CdLaZnIn2 (I4mm)

This crystal was derived from MgLaZnIn2 (I4mm) by replacing Mg by Cd.

Structure relaxed by r2SCAN in our DFT code. Relaxed separately: the hybrid HSE06 (our DFT code).

Computing times, on virtual CPUs of a shared AMD EPYC server
Method | k-points | One run
r2SCAN (our DFT code) | 9×9×9 | 90 s on 1 CPU
r2SCAN+rVV10 (VASP) | 9×9×9 | not given
HSE06 (our DFT code) | 7×7×7 | 80 s on 4 CPUs
One run is the wall time to compute the 5-atom cell from scratch, at fixed geometry with those k-points, plus any analysis of its bands, orbitals and charges, which differs between methods.

The plasma energy is the unscreened one, from the bands' slopes on the Fermi surface, which was sampled on a fine grid of its own, and not on the k-mesh. It is not the plasmon's energy, which is shifted by transitions between bands. Among metals that have been measured, Drude fits to optical data mostly come within 10% of such values for simple and noble metals. They are up to about 40% lower for transition metals and their compounds, and lower still for strongly correlated ones. The mean over directions is a root mean square, and can be far from the value in any one direction: here the values in the basal plane and along c differ by a factor of up to 1.8. The resistivity is only the part that phonons cause in a perfect, ordered crystal, by the Boltzmann equation with harmonic phonons and no thermal expansion. In tests, half of 74 compounds measured 1.1 to 2 times r2SCAN's value, or 1.2 to 2.1 times PBEsol's, in part from their defects. A quarter measured more, carbides often several times as much, and a few about a third less than was computed. The mean over directions is the inverse of the mean conductivity, and is near a polycrystal's value. HSE06 tends to make a metal's bands too wide and its moments too large, so a GGA is often nearer to measurement.

The crystal is tetragonal (I4mm). Its primitive cell in POSCAR format:
CdLaZnIn2
1.0
-4.5187 0 0
0 4.5187 0
2.2593 -2.2593 -5.9462
Cd Zn In La
1 1 2 1
Direct
0.6131 0.6131 0.2263
0.3995 0.3995 0.7991
0.7655 0.2655 0.531
0.2655 0.7655 0.531
0.9999 0.9999 0.9998

At 0 K, r2SCAN finds no imaginary vibration in a supercell of 135 atoms.

Property | Method and value
Formation energy (eV/atom) | r2SCAN gives −0.463, HSE06 gives −0.451
Volume per atom (Å³) | r2SCAN gives 24.28, HSE06 gives 24.50
Resistivity from phonons at 300 K (mean over directions), in μΩ cm | r2SCAN gives 22.6
Drude plasma energy (mean over directions), in eV | r2SCAN gives 3.94

It has no band gap in r2SCAN. It has none in HSE06 either.